Relaxed structures: Sc5ZrRh6

In Sc5ZrRh6, one Rh atom in 18 (next to 6 Sc and 2 Zr) was replaced by Pd or Ag. All runs used one cell of 36 atoms, in which the atoms and the lattice relaxed.

Sc5ZrRh6 (C2/m), relaxed in r2SCAN:
{"group": "C2/m", "cell": {"a": 4.576, "b": 13.724, "c": 6.417, "beta": 90.03}, "sites": [["Rh", "4i", 0.0001, 0.5, 0.7474], ["Rh", "8j", 0, 0.1653, 0.7499], ["Sc", "2a", 0, 0, 0], ["Sc", "4g", 0, 0.3332, 0], ["Sc", "4h", 0, 0.3311, 0.5], ["Zr", "2c", 0, 0, 0.5]]}

Sc5ZrRh6 (C2/m), relaxed in PBEsol:
{"group": "C2/m", "cell": {"a": 4.54, "b": 13.618, "c": 6.366, "beta": 90.05}, "sites": [["Rh", "4i", 0.0002, 0.5, 0.7477], ["Rh", "8j", 0, 0.1655, 0.25], ["Sc", "2a", 0, 0, 0], ["Sc", "4g", 0, 0.3331, 0], ["Sc", "4h", 0, 0.3312, 0.5], ["Zr", "2c", 0, 0, 0.5]]}

Sc5ZrRh6 (C2/m), relaxed in HSE06:
{"group": "C2/m", "cell": {"a": 4.56, "b": 13.678, "c": 6.428, "beta": 90.01}, "sites": [["Rh", "4i", 0.0001, 0.5, 0.7468], ["Rh", "8j", 0, 0.1651, 0.2503], ["Sc", "2a", 0, 0, 0], ["Sc", "4g", 0, 0.3332, 0], ["Sc", "4h", 0, 0.3312, 0.5], ["Zr", "2c", 0, 0, 0.5]]}

Sc5ZrRh6 (C2/m), relaxed in HISS:
{"group": "C2/m", "cell": {"a": 4.549, "b": 13.649, "c": 6.426, "beta": 90.01}, "sites": [["Rh", "4i", 0.0001, 0.5, 0.747], ["Rh", "8j", 0, 0.1652, 0.2503], ["Sc", "2a", 0, 0, 0], ["Sc", "4g", 0, 0.3332, 0], ["Sc", "4h", 0, 0.3312, 0.5], ["Zr", "2c", 0, 0, 0.5]]}

Pd substituting for Rh (next to 6 Sc and 2 Zr) in Sc5ZrRh6 (C2/m), 1 in 18, relaxed in r2SCAN:
36
Lattice="-4.5898 0 6.4136 6.8831 -6.8754 -0.0011 6.8831 6.8754 -0.0011" pbc="T T T"
Sc 4.589 -4.579 0
Sc 6.882 -2.294 0.003
Sc 9.175 0 0
Sc 6.882 2.294 0.003
Sc 4.589 4.579 0
Rh 6.882 -4.606 1.606
Rh 4.59 -2.268 1.607
Rh 9.177 -2.272 1.603
Pd 2.295 0 1.598
Rh 6.888 0 1.626
Rh 11.466 0 1.611
Rh 4.59 2.268 1.607
Rh 9.177 2.272 1.603
Rh 6.882 4.606 1.606
Sc 4.588 -4.551 3.2
Sc 2.293 -2.332 3.218
Sc 6.883 -2.325 3.205
Zr -0.025 0 3.218
Zr 4.611 0 3.218
Zr 9.179 0 3.205
Sc 2.293 2.332 3.218
Sc 6.883 2.325 3.205
Sc 4.588 4.551 3.2
Rh 2.294 -4.602 4.81
Rh -0.002 -2.272 4.811
Rh 4.589 -2.272 4.809
Rh -2.297 0 4.786
Rh 2.295 0 4.787
Rh 6.883 0 4.792
Rh -0.002 2.272 4.811
Rh 4.589 2.272 4.809
Rh 2.294 4.602 4.81
Sc 4.588 -4.563 6.399
Sc 0.022 0 6.406
Sc 9.156 0 6.404
Sc 4.588 4.563 6.399

Pd substituting for Rh (next to 6 Sc and 2 Zr) in Sc5ZrRh6 (C2/m), 1 in 18, relaxed in PBEsol:
36
Lattice="-4.5543 0 6.363 6.8286 -6.8215 -0.0021 6.8286 6.8215 -0.0021" pbc="T T T"
Sc 4.553 -4.542 0
Sc 6.828 -2.276 0.002
Sc 9.102 0 -0.002
Sc 6.828 2.276 0.002
Sc 4.553 4.542 0
Rh 6.827 -4.568 1.591
Rh 4.553 -2.253 1.592
Rh 9.104 -2.256 1.588
Pd 2.276 0 1.583
Rh 6.833 0 1.61
Rh 11.375 0 1.596
Rh 4.553 2.253 1.592
Rh 9.104 2.256 1.588
Rh 6.827 4.568 1.591
Sc 4.551 -4.516 3.175
Sc 2.275 -2.313 3.191
Sc 6.829 -2.307 3.178
Zr -0.025 0 3.193
Zr 4.573 0 3.191
Zr 9.106 0 3.178
Sc 2.275 2.313 3.191
Sc 6.829 2.307 3.178
Sc 4.551 4.516 3.175
Rh 2.276 0 4.748
Rh 2.275 -4.564 4.772
Rh -0.003 -2.258 4.773
Rh 4.552 -2.257 4.771
Rh -2.28 0 4.752
Rh 6.829 0 4.755
Rh -0.003 2.258 4.773
Rh 4.552 2.257 4.771
Rh 2.275 4.564 4.772
Sc 4.551 -4.527 6.348
Sc 4.551 4.527 6.348
Sc 0.021 0 6.354
Sc 9.083 0 6.352

Pd substituting for Rh (next to 6 Sc and 2 Zr) in Sc5ZrRh6 (C2/m), 1 in 18, relaxed in HSE06:
36
Lattice="-4.5726 0 6.422 6.8602 -6.8543 0.0009 6.8602 6.8543 0.0009" pbc="T T T"
Sc 4.575 -4.565 0.001
Sc 6.859 -2.287 0.007
Sc 9.144 0 0.002
Sc 6.859 2.287 0.007
Sc 4.575 4.565 0.001
Rh 6.856 -4.594 1.613
Rh 4.578 -2.26 1.613
Rh 9.147 -2.263 1.609
Pd 2.289 0 1.612
Rh 6.866 0 1.637
Rh 11.43 0 1.616
Rh 4.578 2.26 1.613
Rh 9.147 2.263 1.609
Rh 6.856 4.594 1.613
Sc 4.574 -4.537 3.205
Sc 2.286 -2.323 3.224
Sc 6.861 -2.318 3.212
Zr -0.023 0 3.222
Zr 4.595 0 3.224
Zr 9.15 0 3.213
Sc 2.286 2.323 3.224
Sc 6.861 2.318 3.212
Sc 4.574 4.537 3.205
Rh 2.288 -4.592 4.816
Rh -0.001 -2.261 4.816
Rh 4.574 -2.262 4.816
Rh -2.289 0 4.778
Rh 2.287 0 4.801
Rh 6.861 0 4.796
Rh -0.001 2.261 4.816
Rh 4.574 2.262 4.816
Rh 2.288 4.592 4.816
Sc 4.575 -4.552 6.41
Sc 0.022 0 6.417
Sc 9.129 0 6.417
Sc 4.575 4.552 6.41

Pd substituting for Rh (next to 6 Sc and 2 Zr) in Sc5ZrRh6 (C2/m), 1 in 18, relaxed in HISS:
36
Lattice="-4.5612 0 6.426 6.8428 -6.8387 0.0008 6.8428 6.8387 0.0008" pbc="T T T"
Sc 4.563 -4.555 0.001
Sc 6.841 -2.282 0.007
Sc 9.122 0 0.002
Sc 6.841 2.282 0.007
Sc 4.563 4.555 0.001
Rh 6.838 -4.582 1.613
Rh 4.567 -2.256 1.613
Rh 9.124 -2.26 1.61
Pd 2.283 0 1.613
Rh 6.847 0 1.638
Rh 11.403 0 1.613
Rh 4.567 2.256 1.613
Rh 9.124 2.26 1.61
Rh 6.838 4.582 1.613
Sc 4.563 -4.527 3.206
Sc 2.28 -2.317 3.226
Sc 6.843 -2.312 3.214
Zr -0.022 0 3.224
Zr 4.582 0 3.226
Zr 9.127 0 3.214
Sc 2.28 2.317 3.226
Sc 6.843 2.312 3.214
Sc 4.563 4.527 3.206
Rh 2.283 -4.581 4.819
Rh 0 -2.257 4.82
Rh 4.562 -2.258 4.819
Rh -2.283 0 4.78
Rh 2.282 0 4.81
Rh 6.843 0 4.799
Rh 0 2.257 4.82
Rh 4.562 2.258 4.819
Rh 2.283 4.581 4.819
Sc 4.563 -4.543 6.414
Sc 0.021 0 6.421
Sc 9.107 0 6.42
Sc 4.563 4.543 6.414

Ag substituting for Rh (next to 6 Sc and 2 Zr) in Sc5ZrRh6 (C2/m), 1 in 18, relaxed in r2SCAN:
36
Lattice="-4.5962 0 6.4363 6.8933 -6.877 -0.0007 6.8933 6.877 -0.0007" pbc="T T T"
Sc 4.598 -4.58 0.004
Sc 6.892 -2.293 0.009
Sc 9.188 0 0.004
Sc 6.892 2.293 0.009
Sc 4.598 4.58 0.004
Rh 6.894 -4.612 1.615
Rh 4.596 -2.264 1.616
Rh 9.19 -2.267 1.611
Ag 2.298 0 1.563
Rh 6.909 0 1.643
Rh 11.474 0 1.615
Rh 4.596 2.264 1.616
Rh 9.19 2.267 1.611
Rh 6.894 4.612 1.615
Sc 4.594 -4.551 3.208
Sc 2.296 -2.344 3.245
Sc 6.894 -2.328 3.218
Zr -0.046 0 3.243
Zr 4.637 0 3.244
Zr 9.195 0 3.217
Sc 2.296 2.344 3.245
Sc 6.894 2.328 3.218
Sc 4.594 4.551 3.208
Rh 2.294 -4.602 4.825
Rh -0.004 -2.281 4.833
Rh 4.602 -2.272 4.833
Rh -2.305 0 4.795
Rh 2.303 0 4.804
Rh 6.892 0 4.81
Rh -0.004 2.281 4.833
Rh 4.602 2.272 4.833
Rh 2.294 4.602 4.825
Sc 4.595 -4.536 6.402
Sc 0.053 0 6.418
Sc 9.141 0 6.415
Sc 4.595 4.536 6.402

Ag substituting for Rh (next to 6 Sc and 2 Zr) in Sc5ZrRh6 (C2/m), 1 in 18, relaxed in PBEsol:
36
Lattice="-4.5598 0 6.385 6.8378 -6.8224 -0.0014 6.8378 6.8224 -0.0014" pbc="T T T"
Sc 4.561 -4.543 0.004
Sc 6.836 -2.275 0.008
Sc 9.114 0 0.002
Sc 6.836 2.275 0.008
Sc 4.561 4.543 0.004
Rh 6.838 -4.573 1.601
Rh 9.116 -2.251 1.596
Rh 4.558 -2.249 1.602
Ag 2.279 0 1.551
Rh 6.853 0 1.625
Rh 11.381 0 1.601
Rh 4.558 2.249 1.602
Rh 9.116 2.251 1.596
Rh 6.838 4.573 1.601
Sc 4.557 -4.516 3.183
Sc 2.277 -2.325 3.217
Sc 6.839 -2.309 3.192
Zr -0.046 0 3.218
Zr 4.599 0 3.216
Zr 9.12 0 3.19
Sc 2.277 2.325 3.217
Sc 6.839 2.309 3.192
Sc 4.557 4.516 3.183
Rh 2.275 -4.564 4.786
Rh -0.004 -2.266 4.795
Rh 4.565 -2.256 4.793
Rh -2.289 0 4.763
Rh 2.284 0 4.763
Rh 6.837 0 4.773
Rh -0.004 2.266 4.795
Rh 4.565 2.256 4.793
Rh 2.275 4.564 4.786
Sc 4.557 -4.5 6.351
Sc 0.052 0 6.364
Sc 9.067 0 6.363
Sc 4.557 4.5 6.351

Ag substituting for Rh (next to 6 Sc and 2 Zr) in Sc5ZrRh6 (C2/m), 1 in 18, relaxed in HSE06:
36
Lattice="-4.5824 0 6.441 6.8743 -6.8592 0.0004 6.8743 6.8592 0.0004" pbc="T T T"
Sc 4.586 -4.567 0.004
Sc 6.872 -2.288 0.013
Sc 9.163 0 0.006
Sc 6.872 2.288 0.013
Sc 4.586 4.567 0.004
Rh 6.87 -4.599 1.62
Rh 4.588 -2.259 1.622
Rh 9.165 -2.26 1.616
Ag 2.292 0 1.564
Rh 11.443 0 1.616
Rh 4.588 2.259 1.622
Rh 9.165 2.26 1.616
Rh 6.87 4.599 1.62
Rh 6.889 0 1.654
Sc 4.584 -4.54 3.209
Sc 2.29 -2.332 3.248
Sc 6.875 -2.322 3.223
Zr -0.041 0 3.243
Zr 4.619 0 3.248
Zr 9.171 0 3.221
Sc 2.29 2.332 3.248
Sc 6.875 2.322 3.223
Sc 4.584 4.54 3.209
Rh 2.289 -4.592 4.825
Rh -0.004 -2.271 4.836
Rh 4.59 -2.265 4.837
Rh -2.297 0 4.779
Rh 2.297 0 4.822
Rh 6.873 0 4.81
Rh -0.004 2.271 4.836
Rh 4.59 2.265 4.837
Rh 2.289 4.592 4.825
Sc 4.583 -4.529 6.409
Sc 0.051 0 6.426
Sc 9.119 0 6.423
Sc 4.583 4.529 6.409

Ag substituting for Rh (next to 6 Sc and 2 Zr) in Sc5ZrRh6 (C2/m), 1 in 18, relaxed in HISS:
36
Lattice="-4.5698 0 6.4429 6.8557 -6.8426 0.0007 6.8557 6.8426 0.0007" pbc="T T T"
Sc 4.574 -4.557 0.005
Sc 6.853 -2.282 0.015
Sc 9.138 0 0.006
Sc 6.853 2.282 0.015
Sc 4.574 4.557 0.005
Rh 6.849 -4.584 1.62
Rh 4.578 -2.257 1.624
Rh 9.14 -2.258 1.617
Ag 2.285 0 1.559
Rh 11.414 0 1.613
Rh 4.578 2.257 1.624
Rh 9.14 2.258 1.617
Rh 6.849 4.584 1.62
Rh 6.869 0 1.657
Sc 4.572 -4.53 3.209
Sc 2.284 -2.322 3.248
Sc 6.856 -2.315 3.224
Zr -0.035 0 3.241
Zr 4.601 0 3.248
Zr 9.146 0 3.221
Sc 2.284 2.322 3.248
Sc 6.856 2.315 3.224
Sc 4.572 4.53 3.209
Rh 2.284 -4.58 4.827
Rh -0.003 -2.266 4.837
Rh 4.577 -2.261 4.839
Rh -2.291 0 4.776
Rh 2.292 0 4.836
Rh 6.855 0 4.813
Rh -0.003 2.266 4.837
Rh 4.577 2.261 4.839
Rh 2.284 4.58 4.827
Sc 4.571 -4.522 6.412
Sc 0.049 0 6.43
Sc 9.097 0 6.425
Sc 4.571 4.522 6.412
